Relaxed structures from a DFT study of K on Ge's site in Ge (Fd-3m)

They can include metastable forms and reference structures, such as a clean host or a free molecule. Learned potentials proposed many of the starting structures, and made any amorphous part.

A periodic cell (Ge127K, charge -1), relaxed in r2SCAN:
128
Lattice="11.353 -11.353 0 11.353 0 11.353 0 -11.353 11.353" pbc="T T T"
K 0.418 -0.508 0.412
Ge 10.816 -9.367 1.968
Ge 7.814 -6.392 2.144
Ge 4.969 -3.567 2.147
Ge 2.436 -0.878 2.491
Ge 9.261 -10.549 3.499
Ge 12.035 -13.498 3.607
Ge 6.376 -7.805 3.556
Ge 3.526 -4.974 3.556
Ge 10.632 -6.436 4.928
Ge 10.6 -12.02 4.962
Ge 7.785 -9.242 4.968
Ge 13.441 -9.167 4.998
Ge 4.948 -6.397 4.976
Ge 2.113 -3.586 5.006
Ge 7.796 -3.542 4.973
Ge 4.985 -0.719 5.012
Ge 12.034 -16.341 6.416
Ge 9.215 -13.47 6.39
Ge 14.878 -13.484 6.4
Ge 6.362 -10.639 6.39
Ge 12.05 -10.64 6.393
Ge 3.526 -7.809 6.404
Ge 9.196 -7.809 6.381
Ge 6.367 -4.966 6.389
Ge 10.637 -3.647 7.711
Ge 10.622 -14.899 7.81
Ge 7.788 -12.054 7.803
Ge 13.466 -12.055 7.816
Ge 4.923 -9.258 7.817
Ge 10.624 -9.218 7.804
Ge 16.316 -9.214 7.815
Ge 2.1 -6.403 7.827
Ge 7.776 -6.4 7.812
Ge 13.472 -6.378 7.813
Ge 4.944 -3.555 7.816
Ge 7.815 -0.687 7.848
Ge 9.214 -16.319 9.241
Ge 14.876 -16.331 9.236
Ge 6.368 -13.466 9.236
Ge 12.048 -13.483 9.234
Ge 17.714 -13.488 9.234
Ge 9.206 -10.635 9.231
Ge 14.892 -10.636 9.234
Ge 6.337 -7.816 9.224
Ge 12.047 -7.801 9.229
Ge 9.188 -4.965 9.221
Ge 12.111 -19.18 9.294
Ge 3.454 -10.548 9.303
Ge 9.779 -1.52 9.803
Ge 10.631 -17.753 10.644
Ge 7.791 -14.893 10.647
Ge 10.626 -12.058 10.645
Ge 16.305 -12.06 10.649
Ge 4.942 -12.012 10.619
Ge 7.781 -9.214 10.642
Ge 13.465 -9.22 10.645
Ge 10.616 -6.383 10.634
Ge 16.301 -6.38 10.648
Ge 13.462 -14.905 10.655
Ge 19.16 -9.169 10.687
Ge 4.895 -6.439 10.66
Ge 7.69 -3.636 10.669
Ge 13.458 -3.537 10.65
Ge 1.896 -9.362 10.856
Ge 14.801 -19.204 12.02
Ge 9.278 -19.18 12.131
Ge 17.649 -16.394 12.077
Ge 6.389 -16.332 12.064
Ge 12.045 -16.333 12.075
Ge 20.438 -13.557 12.077
Ge 3.567 -13.465 12.063
Ge 9.21 -13.478 12.076
Ge 14.887 -13.483 12.07
Ge 6.37 -10.636 12.074
Ge 12.049 -10.643 12.071
Ge 17.734 -10.635 12.064
Ge 9.205 -7.8 12.07
Ge 14.885 -7.805 12.071
Ge 12.041 -4.971 12.064
Ge 13.469 -17.753 13.491
Ge 10.633 -14.902 13.485
Ge 16.304 -14.908 13.486
Ge 7.795 -12.052 13.487
Ge 13.469 -12.063 13.489
Ge 19.153 -12.034 13.508
Ge 4.962 -9.172 13.453
Ge 10.625 -9.223 13.484
Ge 16.309 -9.224 13.483
Ge 7.786 -6.381 13.488
Ge 13.458 -6.391 13.485
Ge 10.62 -3.547 13.476
Ge 11.998 -19.208 14.836
Ge 17.733 -19.148 14.92
Ge 9.214 -16.318 14.912
Ge 14.878 -16.315 14.902
Ge 20.559 -16.307 14.914
Ge 6.375 -13.476 14.906
Ge 12.046 -13.483 14.911
Ge 17.724 -13.471 14.896
Ge 9.207 -10.636 14.919
Ge 14.885 -10.637 14.911
Ge 12.04 -7.807 14.914
Ge 14.976 -21.885 15.001
Ge 16.305 -17.723 16.325
Ge 13.469 -14.905 16.325
Ge 19.138 -14.883 16.324
Ge 10.626 -12.064 16.327
Ge 16.302 -12.068 16.32
Ge 7.786 -9.219 16.338
Ge 13.457 -9.228 16.333
Ge 10.616 -6.385 16.323
Ge 12.059 -16.4 17.677
Ge 14.88 -13.47 17.748
Ge 17.727 -21.992 17.764
Ge 20.567 -19.154 17.757
Ge 14.902 -19.14 17.768
Ge 17.727 -16.31 17.751
Ge 9.207 -13.483 17.753
Ge 12.038 -10.646 17.761
Ge 19.145 -17.73 19.168
Ge 16.305 -14.884 19.163
Ge 13.488 -12.04 19.18
Ge 10.659 -9.182 19.18
Ge 12.051 -13.578 20.452
Ge 20.583 -21.906 20.618
Ge 17.729 -19.145 20.6
Ge 14.89 -16.301 20.593

A periodic cell (Ge127K, charge -2, net moment 1 μB), relaxed in r2SCAN:
128
Lattice="11.353 -11.353 0 11.353 0 11.353 0 -11.353 11.353" pbc="T T T"
K 11.718 -10.217 1.902
Ge 7.839 -6.411 2.104
Ge 5.007 -3.578 2.136
Ge 2.336 -0.923 2.116
Ge 9.767 -8.334 2.983
Ge 12.106 -13.506 3.536
Ge 9.126 -10.644 3.649
Ge 6.39 -7.793 3.567
Ge 3.55 -4.961 3.562
Ge 10.671 -12.067 4.947
Ge 13.495 -9.246 4.946
Ge 4.965 -6.382 4.975
Ge 2.13 -3.562 4.995
Ge 7.806 -3.538 4.976
Ge 4.985 -0.707 4.998
Ge 7.716 -9.238 5.067
Ge 10.657 -6.274 5.088
Ge 12.072 -16.332 6.415
Ge 9.245 -13.476 6.373
Ge 14.909 -13.487 6.405
Ge 12.068 -10.641 6.395
Ge 3.553 -7.802 6.406
Ge 9.205 -7.784 6.412
Ge 6.386 -4.961 6.407
Ge 6.326 -10.647 6.473
Ge 10.648 -14.895 7.805
Ge 7.82 -12.064 7.798
Ge 13.487 -12.062 7.815
Ge 10.64 -9.215 7.807
Ge 16.326 -9.224 7.811
Ge 2.126 -6.406 7.828
Ge 7.8 -6.375 7.844
Ge 13.493 -6.396 7.791
Ge 4.973 -3.547 7.837
Ge 7.837 -0.698 7.832
Ge 4.922 -9.23 7.868
Ge 10.66 -3.481 7.884
Ge 9.241 -16.322 9.227
Ge 14.906 -16.335 9.247
Ge 6.415 -13.49 9.212
Ge 12.068 -13.482 9.243
Ge 17.762 -13.479 9.246
Ge 9.227 -10.641 9.234
Ge 14.906 -10.644 9.243
Ge 12.069 -7.803 9.229
Ge 12.14 -19.224 9.265
Ge 3.489 -10.61 9.28
Ge 6.367 -7.794 9.256
Ge 9.222 -4.943 9.257
Ge 10.683 -17.759 10.599
Ge 7.809 -14.91 10.642
Ge 4.989 -12.052 10.596
Ge 19.187 -9.261 10.602
Ge 16.335 -6.382 10.642
Ge 13.477 -3.567 10.599
Ge 13.484 -14.91 10.658
Ge 10.644 -12.061 10.653
Ge 16.337 -12.056 10.658
Ge 7.801 -9.224 10.65
Ge 13.487 -9.218 10.653
Ge 4.947 -6.399 10.695
Ge 10.651 -6.381 10.65
Ge 7.827 -3.522 10.691
Ge 1.926 -9.466 10.776
Ge 10.891 -0.486 10.814
Ge 9.259 -19.185 11.988
Ge 14.818 -19.242 11.969
Ge 3.659 -13.586 11.976
Ge 20.67 -13.399 11.974
Ge 6.403 -16.331 12.073
Ge 12.056 -16.335 12.075
Ge 17.741 -16.312 12.065
Ge 9.224 -13.489 12.074
Ge 14.907 -13.48 12.076
Ge 6.379 -10.649 12.071
Ge 12.068 -10.643 12.081
Ge 17.761 -10.632 12.079
Ge 9.225 -7.803 12.072
Ge 14.913 -7.797 12.074
Ge 12.073 -4.959 12.074
Ge 13.496 -17.769 13.463
Ge 10.643 -14.904 13.493
Ge 16.327 -14.9 13.496
Ge 7.808 -12.061 13.485
Ge 13.49 -12.064 13.498
Ge 19.198 -12.075 13.461
Ge 4.938 -9.211 13.452
Ge 10.644 -9.221 13.493
Ge 16.329 -9.216 13.492
Ge 7.8 -6.383 13.486
Ge 13.487 -6.383 13.489
Ge 10.634 -3.522 13.456
Ge 14.928 -22.043 14.884
Ge 17.73 -19.172 14.893
Ge 9.217 -16.317 14.924
Ge 14.896 -16.332 14.894
Ge 20.59 -16.313 14.893
Ge 6.388 -13.475 14.917
Ge 12.065 -13.487 14.919
Ge 17.756 -13.466 14.895
Ge 9.226 -10.646 14.918
Ge 14.911 -10.638 14.918
Ge 12.069 -7.803 14.919
Ge 12.07 -19.03 15.03
Ge 16.324 -17.742 16.312
Ge 13.493 -14.91 16.327
Ge 19.166 -14.897 16.311
Ge 10.65 -12.062 16.336
Ge 16.331 -12.064 16.328
Ge 7.801 -9.222 16.326
Ge 13.484 -9.227 16.336
Ge 10.645 -6.378 16.326
Ge 14.908 -19.178 17.726
Ge 20.589 -19.167 17.749
Ge 17.75 -16.325 17.738
Ge 14.905 -13.481 17.74
Ge 17.758 -22.002 17.77
Ge 12.073 -16.238 17.84
Ge 9.227 -13.483 17.762
Ge 12.067 -10.646 17.77
Ge 16.33 -14.905 19.147
Ge 19.168 -17.743 19.158
Ge 13.497 -12.075 19.177
Ge 10.646 -9.222 19.188
Ge 20.656 -22.069 20.629
Ge 17.752 -19.169 20.585
Ge 14.914 -16.342 20.563
Ge 12.034 -13.4 20.659

A periodic cell (Ge53K, charge -2, net moment 1 μB), relaxed in r2SCAN:
54
Lattice="8.5147 -8.5147 0 8.5147 0 8.5147 0 -8.5147 8.5147" pbc="T T T"
Ge 4.964 -3.548 1.998
K 9.245 -7.801 2.095
Ge 7.115 -5.693 2.705
Ge 2.849 -1.415 2.733
Ge 3.561 -4.952 3.503
Ge 9.196 -10.745 3.56
Ge 6.282 -7.836 3.558
Ge 7.793 -9.238 4.901
Ge 10.658 -6.365 4.909
Ge 4.888 -6.407 4.979
Ge 2.105 -3.629 4.984
Ge 7.821 -3.461 4.991
Ge 5.049 -0.69 4.988
Ge 12.084 -10.669 6.336
Ge 6.384 -10.646 6.325
Ge 9.225 -7.803 6.331
Ge 6.36 -4.945 6.338
Ge 9.276 -13.6 6.405
Ge 3.435 -7.755 6.4
Ge 7.845 -12.075 7.691
Ge 4.953 -9.189 7.691
Ge 10.655 -9.236 7.737
Ge 7.791 -6.376 7.74
Ge 13.496 -6.423 7.683
Ge 10.603 -3.527 7.687
Ge 4.962 -3.552 7.808
Ge 1.816 -6.706 7.942
Ge 8.122 -0.385 7.954
Ge 11.954 -13.589 9.025
Ge 6.42 -13.518 9.044
Ge 15.008 -10.536 9.016
Ge 3.506 -10.605 9.05
Ge 9.217 -10.65 9.169
Ge 6.376 -7.814 9.17
Ge 12.072 -7.795 9.163
Ge 9.232 -4.956 9.164
Ge 10.669 -12.095 10.53
Ge 13.518 -9.249 10.523
Ge 4.933 -6.359 10.531
Ge 7.78 -3.509 10.526
Ge 7.795 -9.233 10.594
Ge 10.65 -6.379 10.587
Ge 14.909 -13.482 11.966
Ge 6.365 -10.661 12.02
Ge 12.061 -10.635 11.967
Ge 9.224 -7.804 12.014
Ge 12.171 -16.286 12.088
Ge 9.254 -13.368 12.089
Ge 13.484 -12.06 13.381
Ge 10.655 -9.234 13.419
Ge 7.794 -6.373 13.419
Ge 12.067 -13.47 14.839
Ge 15.02 -16.369 14.92
Ge 9.171 -10.519 14.923

A periodic cell (Ge127K, charge -2, net moment 1 μB), relaxed in r2SCAN:
128
Lattice="11.353 -11.353 0 11.353 0 11.353 0 -11.353 11.353" pbc="T T T"
K 12.085 -10.654 2.067
Ge 7.834 -6.417 2.083
Ge 4.934 -3.515 2.081
Ge 9.966 -8.546 2.75
Ge 2.847 -1.424 2.794
Ge 6.402 -7.806 3.549
Ge 3.547 -4.949 3.547
Ge 12.027 -13.572 3.605
Ge 9.13 -10.68 3.606
Ge 4.967 -6.385 4.946
Ge 7.803 -3.549 4.943
Ge 10.632 -12.074 4.977
Ge 7.743 -9.249 5.028
Ge 13.494 -9.21 4.978
Ge 10.666 -6.322 5.033
Ge 2.102 -3.61 5.028
Ge 5.031 -0.683 5.032
Ge 12.06 -16.376 6.45
Ge 9.216 -13.489 6.389
Ge 14.903 -13.486 6.381
Ge 6.333 -10.648 6.448
Ge 12.062 -10.642 6.39
Ge 3.552 -7.802 6.381
Ge 9.219 -7.803 6.384
Ge 6.385 -4.967 6.38
Ge 10.638 -14.906 7.804
Ge 7.798 -12.071 7.808
Ge 13.486 -12.066 7.802
Ge 4.916 -9.229 7.839
Ge 10.639 -9.221 7.804
Ge 16.326 -9.217 7.808
Ge 2.124 -6.44 7.843
Ge 7.802 -6.386 7.808
Ge 13.488 -6.38 7.809
Ge 4.966 -3.549 7.807
Ge 10.644 -3.493 7.841
Ge 7.859 -0.708 7.841
Ge 9.221 -16.318 9.221
Ge 14.907 -16.338 9.228
Ge 6.385 -13.486 9.225
Ge 12.062 -13.485 9.225
Ge 17.753 -13.49 9.226
Ge 9.219 -10.645 9.227
Ge 14.904 -10.644 9.225
Ge 6.368 -7.8 9.228
Ge 12.062 -7.801 9.227
Ge 9.218 -4.953 9.227
Ge 12.123 -19.247 9.271
Ge 3.463 -10.584 9.266
Ge 10.687 -17.742 10.58
Ge 7.794 -14.914 10.642
Ge 13.482 -14.911 10.636
Ge 10.641 -12.065 10.638
Ge 16.33 -12.063 10.637
Ge 4.959 -12.022 10.581
Ge 19.163 -9.268 10.577
Ge 7.793 -9.225 10.638
Ge 13.483 -9.223 10.638
Ge 10.643 -6.375 10.639
Ge 16.332 -6.375 10.641
Ge 13.441 -3.54 10.578
Ge 4.949 -6.403 10.669
Ge 7.818 -3.535 10.664
Ge 1.878 -9.48 10.804
Ge 10.895 -0.455 10.81
Ge 9.233 -19.168 11.935
Ge 14.815 -19.244 11.944
Ge 3.528 -13.465 11.941
Ge 20.661 -13.4 11.938
Ge 6.384 -16.322 12.083
Ge 12.057 -16.327 12.061
Ge 17.74 -16.322 12.051
Ge 9.218 -13.487 12.059
Ge 14.905 -13.486 12.055
Ge 6.375 -10.65 12.061
Ge 12.062 -10.644 12.063
Ge 17.747 -10.637 12.059
Ge 9.219 -7.802 12.055
Ge 14.906 -7.8 12.057
Ge 12.07 -4.956 12.059
Ge 13.513 -17.758 13.43
Ge 19.18 -12.093 13.425
Ge 4.946 -9.193 13.432
Ge 10.612 -3.525 13.429
Ge 10.636 -14.907 13.476
Ge 16.327 -14.902 13.477
Ge 7.798 -12.07 13.477
Ge 13.485 -12.068 13.473
Ge 10.638 -9.22 13.473
Ge 16.325 -9.217 13.476
Ge 7.803 -6.383 13.48
Ge 13.489 -6.38 13.475
Ge 17.733 -19.168 14.886
Ge 9.224 -16.34 14.901
Ge 14.893 -16.325 14.886
Ge 20.589 -16.313 14.885
Ge 6.365 -13.482 14.901
Ge 12.057 -13.484 14.898
Ge 17.747 -13.468 14.886
Ge 9.22 -10.647 14.897
Ge 14.902 -10.64 14.896
Ge 12.066 -7.803 14.896
Ge 14.994 -21.962 14.964
Ge 12.098 -19.061 14.964
Ge 16.32 -17.739 16.301
Ge 13.48 -14.904 16.313
Ge 19.159 -14.9 16.299
Ge 10.644 -12.06 16.316
Ge 16.322 -12.06 16.314
Ge 7.801 -9.226 16.314
Ge 13.479 -9.227 16.316
Ge 10.646 -6.383 16.314
Ge 20.582 -19.163 17.729
Ge 14.907 -19.15 17.744
Ge 17.739 -16.319 17.73
Ge 9.218 -13.487 17.732
Ge 14.896 -13.477 17.73
Ge 12.062 -10.644 17.748
Ge 17.794 -21.992 17.807
Ge 12.067 -16.264 17.806
Ge 19.16 -17.74 19.143
Ge 16.318 -14.899 19.144
Ge 13.486 -12.068 19.163
Ge 10.638 -9.219 19.164
Ge 20.665 -22.059 20.622
Ge 17.738 -19.153 20.575
Ge 14.904 -16.321 20.576
Ge 12 -13.394 20.624

A periodic cell (Ge53K, charge -2, net moment 1 μB), relaxed in r2SCAN:
54
Lattice="8.5147 -8.5147 0 8.5147 0 8.5147 0 -8.5147 8.5147" pbc="T T T"
K 0.647 -0.66 0.614
Ge 8.073 -6.561 1.843
Ge 5.064 -3.537 2.148
Ge 2.734 -1.182 2.715
Ge 6.484 -7.646 3.464
Ge 9.203 -10.666 3.642
Ge 3.583 -4.913 3.588
Ge 7.794 -9.131 4.93
Ge 10.618 -6.288 4.931
Ge 7.838 -3.598 4.885
Ge 4.962 -6.406 4.963
Ge 2.126 -3.559 5.047
Ge 5.029 -0.567 5.043
Ge 6.414 -10.571 6.38
Ge 12.093 -10.589 6.401
Ge 9.254 -7.757 6.378
Ge 6.365 -4.934 6.372
Ge 9.287 -13.484 6.507
Ge 3.473 -7.666 6.472
Ge 7.049 -1.489 7.011
Ge 7.813 -12.014 7.798
Ge 10.665 -9.172 7.815
Ge 4.968 -9.138 7.759
Ge 7.805 -6.349 7.785
Ge 4.888 -3.598 7.834
Ge 10.692 -3.548 7.786
Ge 13.549 -6.281 7.857
Ge 1.836 -6.564 8.047
Ge 11.94 -13.541 9.161
Ge 3.671 -10.669 9.194
Ge 9.245 -10.605 9.239
Ge 6.398 -7.771 9.239
Ge 12.108 -7.749 9.232
Ge 9.25 -4.951 9.231
Ge 6.524 -13.477 9.31
Ge 14.815 -10.692 9.251
Ge 10.66 -12.054 10.64
Ge 4.955 -6.314 10.595
Ge 7.803 -3.541 10.649
Ge 7.825 -9.188 10.66
Ge 13.53 -9.166 10.666
Ge 10.681 -6.348 10.671
Ge 9.167 -13.538 11.941
Ge 12.076 -10.593 12.039
Ge 12.11 -16.173 12.116
Ge 14.913 -13.468 12.086
Ge 6.399 -10.575 12.127
Ge 9.246 -7.766 12.098
Ge 13.502 -12 13.468
Ge 10.695 -9.184 13.502
Ge 7.849 -6.32 13.523
Ge 9.282 -10.721 14.806
Ge 12.115 -13.459 14.898
Ge 14.993 -16.212 15.015

A periodic cell (Ge53K, charge -1), relaxed in HSE06:
54
Lattice="8.5147 -8.5147 0 8.5147 0 8.5147 0 -8.5147 8.5147" pbc="T T T"
Ge 2.428 -1.007 1.977
K 8.997 -7.537 2.083
Ge 5.185 -3.767 2.315
Ge 7.011 -5.589 2.673
Ge 9.292 -10.666 3.454
Ge 6.199 -7.768 3.603
Ge 3.497 -5.019 3.612
Ge 7.846 -9.185 4.83
Ge 10.609 -6.427 4.832
Ge 2.096 -3.557 4.977
Ge 4.985 -0.681 4.978
Ge 4.821 -6.442 5.124
Ge 7.853 -3.4 5.141
Ge 6.426 -10.632 6.231
Ge 9.222 -7.801 6.337
Ge 9.29 -13.594 6.383
Ge 12.087 -10.666 6.364
Ge 6.355 -4.945 6.384
Ge 3.426 -7.871 6.507
Ge 7.88 -12.025 7.642
Ge 13.455 -6.452 7.638
Ge 5.022 -9.285 7.738
Ge 10.653 -9.227 7.74
Ge 10.7 -3.61 7.736
Ge 7.799 -6.385 7.755
Ge 4.961 -3.55 7.85
Ge 1.809 -6.715 7.966
Ge 8.129 -0.377 7.982
Ge 6.454 -13.538 8.914
Ge 11.948 -13.607 9.039
Ge 15.024 -10.529 9.035
Ge 3.803 -10.905 9.153
Ge 9.225 -10.642 9.178
Ge 6.393 -7.829 9.182
Ge 12.068 -7.793 9.175
Ge 9.241 -4.976 9.182
Ge 10.657 -12.099 10.534
Ge 13.52 -9.231 10.53
Ge 4.931 -6.389 10.534
Ge 7.808 -3.508 10.533
Ge 7.816 -9.23 10.609
Ge 10.645 -6.396 10.609
Ge 14.916 -13.493 11.932
Ge 12.093 -16.392 11.971
Ge 12.074 -10.647 11.962
Ge 9.236 -7.819 12.049
Ge 9.19 -13.283 12.135
Ge 6.441 -10.6 12.127
Ge 13.503 -12.079 13.35
Ge 10.674 -9.261 13.434
Ge 7.792 -6.371 13.413
Ge 12.057 -13.517 14.744
Ge 15.014 -16.383 14.895
Ge 9.286 -10.517 15.039

A periodic cell (Ge53K, charge -2, net moment 1 μB), relaxed in HSE06:
54
Lattice="8.5147 -8.5147 0 8.5147 0 8.5147 0 -8.5147 8.5147" pbc="T T T"
Ge 2.323 -0.885 1.886
K 8.906 -7.403 2.011
Ge 5.141 -3.712 2.199
Ge 6.971 -5.523 2.92
Ge 9.322 -10.636 3.441
Ge 3.535 -4.989 3.585
Ge 6.248 -7.799 3.653
Ge 7.864 -9.225 4.868
Ge 10.668 -6.43 4.876
Ge 2.106 -3.555 4.956
Ge 4.998 -0.675 4.959
Ge 4.839 -6.429 5.109
Ge 7.857 -3.396 5.132
Ge 6.441 -10.655 6.283
Ge 9.307 -13.575 6.381
Ge 12.096 -10.661 6.357
Ge 9.24 -7.806 6.352
Ge 6.365 -4.939 6.397
Ge 3.444 -7.847 6.495
Ge 7.869 -12.078 7.693
Ge 5.009 -9.277 7.737
Ge 13.52 -6.433 7.688
Ge 10.709 -3.582 7.736
Ge 10.668 -9.233 7.763
Ge 7.812 -6.384 7.767
Ge 4.965 -3.539 7.86
Ge 1.824 -6.709 7.951
Ge 8.148 -0.37 7.979
Ge 15.036 -10.521 9.046
Ge 6.499 -13.577 9.066
Ge 11.955 -13.603 9.054
Ge 3.756 -10.843 9.171
Ge 9.23 -10.658 9.19
Ge 6.396 -7.83 9.185
Ge 12.094 -7.791 9.185
Ge 9.257 -4.963 9.183
Ge 4.935 -6.392 10.548
Ge 7.823 -3.498 10.546
Ge 10.66 -12.108 10.567
Ge 7.818 -9.235 10.616
Ge 13.545 -9.223 10.559
Ge 10.663 -6.386 10.612
Ge 14.928 -13.491 11.939
Ge 12.078 -16.406 11.962
Ge 12.088 -10.647 11.976
Ge 9.243 -7.811 12.045
Ge 6.421 -10.627 12.103
Ge 9.242 -13.314 12.199
Ge 13.518 -12.078 13.373
Ge 10.681 -9.252 13.436
Ge 7.802 -6.367 13.425
Ge 12.098 -13.518 14.798
Ge 15.015 -16.386 14.9
Ge 9.279 -10.513 15.033

A periodic cell (Ge53K, charge -3), relaxed in HSE06:
54
Lattice="8.5147 -8.5147 0 8.5147 0 8.5147 0 -8.5147 8.5147" pbc="T T T"
Ge 2.033 -0.689 1.809
Ge 4.983 -3.555 2.09
Ge 6.901 -5.453 3.108
Ge 9.347 -10.649 3.445
Ge 6.416 -7.845 3.579
Ge 3.572 -4.984 3.554
Ge 7.891 -9.288 4.891
Ge 10.687 -6.434 4.916
Ge 2.115 -3.586 4.933
Ge 4.965 -6.433 4.993
Ge 4.984 -0.663 4.96
Ge 7.838 -3.39 5.153
Ge 6.461 -10.696 6.322
Ge 9.32 -13.591 6.363
Ge 12.096 -10.687 6.355
Ge 3.569 -7.854 6.368
Ge 9.248 -7.834 6.369
Ge 6.371 -4.96 6.427
Ge 7.865 -12.138 7.736
Ge 5.004 -9.301 7.734
Ge 13.562 -6.426 7.744
Ge 10.678 -9.261 7.783
Ge 1.958 -6.742 7.792
Ge 7.816 -6.411 7.79
Ge 10.708 -3.583 7.751
Ge 4.959 -3.555 7.875
Ge 8.216 -0.387 8.012
Ge 11.967 -13.641 9.063
Ge 15.056 -10.553 9.051
Ge 6.414 -13.491 9.199
Ge 3.576 -10.677 9.211
Ge 9.236 -10.691 9.207
Ge 6.383 -7.857 9.196
Ge 12.114 -7.815 9.199
Ge 9.259 -4.98 9.195
K 8.854 -15.436 10.16
Ge 10.655 -12.153 10.596
Ge 7.809 -9.266 10.627
Ge 13.584 -9.244 10.57
Ge 4.914 -6.437 10.578
Ge 10.675 -6.403 10.618
Ge 7.824 -3.523 10.573
Ge 12.003 -16.451 11.958
Ge 14.922 -13.525 11.953
Ge 12.113 -10.681 11.967
Ge 9.247 -7.835 12.044
Ge 6.38 -10.649 12.102
Ge 9.246 -13.335 12.273
Ge 13.524 -12.104 13.4
Ge 10.702 -9.281 13.415
Ge 7.798 -6.404 13.437
Ge 15.026 -16.417 14.94
Ge 12.118 -13.538 14.851
Ge 9.293 -10.522 15.031

A periodic cell (Ge53K, charge -1), relaxed in DD-RSH-CAM:
54
Lattice="8.5147 -8.5147 0 8.5147 0 8.5147 0 -8.5147 8.5147" pbc="T T T"
Ge 2.426 -1.005 1.957
K 8.993 -7.533 2.099
Ge 5.183 -3.766 2.31
Ge 7.009 -5.585 2.687
Ge 9.293 -10.66 3.445
Ge 6.198 -7.771 3.604
Ge 3.495 -5.017 3.614
Ge 7.849 -9.185 4.826
Ge 10.609 -6.43 4.827
Ge 2.091 -3.554 4.978
Ge 4.983 -0.677 4.979
Ge 4.815 -6.446 5.129
Ge 7.856 -3.393 5.146
Ge 6.429 -10.633 6.228
Ge 9.222 -7.801 6.337
Ge 9.299 -13.603 6.39
Ge 12.089 -10.668 6.366
Ge 6.353 -4.943 6.379
Ge 3.415 -7.869 6.519
Ge 7.883 -12.027 7.639
Ge 13.458 -6.456 7.634
Ge 5.023 -9.283 7.734
Ge 10.653 -9.227 7.741
Ge 10.698 -3.612 7.732
Ge 7.798 -6.384 7.752
Ge 4.963 -3.552 7.856
Ge 1.79 -6.73 7.987
Ge 8.144 -0.359 8.004
Ge 6.458 -13.542 8.915
Ge 11.939 -13.616 9.026
Ge 15.032 -10.521 9.021
Ge 3.811 -10.914 9.143
Ge 9.225 -10.644 9.179
Ge 6.391 -7.827 9.182
Ge 12.069 -7.793 9.176
Ge 9.239 -4.975 9.182
Ge 10.66 -12.106 10.528
Ge 13.527 -9.235 10.524
Ge 4.926 -6.385 10.53
Ge 7.804 -3.502 10.528
Ge 7.815 -9.23 10.609
Ge 10.644 -6.395 10.609
Ge 14.916 -13.494 11.929
Ge 12.087 -16.394 11.962
Ge 12.074 -10.648 11.955
Ge 9.193 -13.281 12.137
Ge 6.439 -10.6 12.128
Ge 9.236 -7.819 12.052
Ge 13.503 -12.078 13.348
Ge 10.675 -9.264 13.435
Ge 7.791 -6.37 13.417
Ge 12.057 -13.52 14.74
Ge 15.024 -16.392 14.903
Ge 9.284 -10.505 15.052

A periodic cell (Ge53K, charge -2, net moment 1 μB), relaxed in DD-RSH-CAM:
54
Lattice="8.5147 -8.5147 0 8.5147 0 8.5147 0 -8.5147 8.5147" pbc="T T T"
Ge 2.316 -0.879 1.859
K 8.9 -7.396 2.027
Ge 5.144 -3.715 2.194
Ge 6.968 -5.519 2.935
Ge 9.327 -10.628 3.43
Ge 3.533 -4.985 3.586
Ge 6.246 -7.802 3.654
Ge 7.867 -9.225 4.863
Ge 10.669 -6.435 4.871
Ge 2.1 -3.552 4.956
Ge 4.996 -0.669 4.959
Ge 4.833 -6.43 5.113
Ge 7.857 -3.39 5.138
Ge 6.445 -10.657 6.281
Ge 9.317 -13.585 6.389
Ge 12.098 -10.663 6.357
Ge 9.241 -7.806 6.352
Ge 6.362 -4.937 6.397
Ge 3.433 -7.844 6.505
Ge 7.873 -12.082 7.692
Ge 5.011 -9.275 7.732
Ge 13.525 -6.438 7.686
Ge 10.708 -3.584 7.731
Ge 10.669 -9.234 7.763
Ge 7.811 -6.383 7.766
Ge 4.965 -3.539 7.866
Ge 1.807 -6.724 7.972
Ge 8.163 -0.352 8.002
Ge 11.947 -13.612 9.041
Ge 15.045 -10.513 9.032
Ge 6.512 -13.591 9.068
Ge 3.762 -10.85 9.162
Ge 9.23 -10.658 9.191
Ge 6.394 -7.829 9.185
Ge 12.095 -7.79 9.185
Ge 9.255 -4.961 9.183
Ge 4.929 -6.389 10.545
Ge 7.82 -3.491 10.542
Ge 10.662 -12.116 10.561
Ge 7.816 -9.234 10.617
Ge 13.552 -9.226 10.552
Ge 10.662 -6.385 10.612
Ge 14.928 -13.492 11.935
Ge 12.07 -16.412 11.951
Ge 12.088 -10.647 11.969
Ge 9.242 -7.81 12.049
Ge 6.417 -10.626 12.104
Ge 9.245 -13.31 12.204
Ge 13.517 -12.078 13.37
Ge 10.682 -9.255 13.437
Ge 7.801 -6.366 13.43
Ge 12.1 -13.522 14.795
Ge 15.026 -16.396 14.908
Ge 9.276 -10.501 15.046
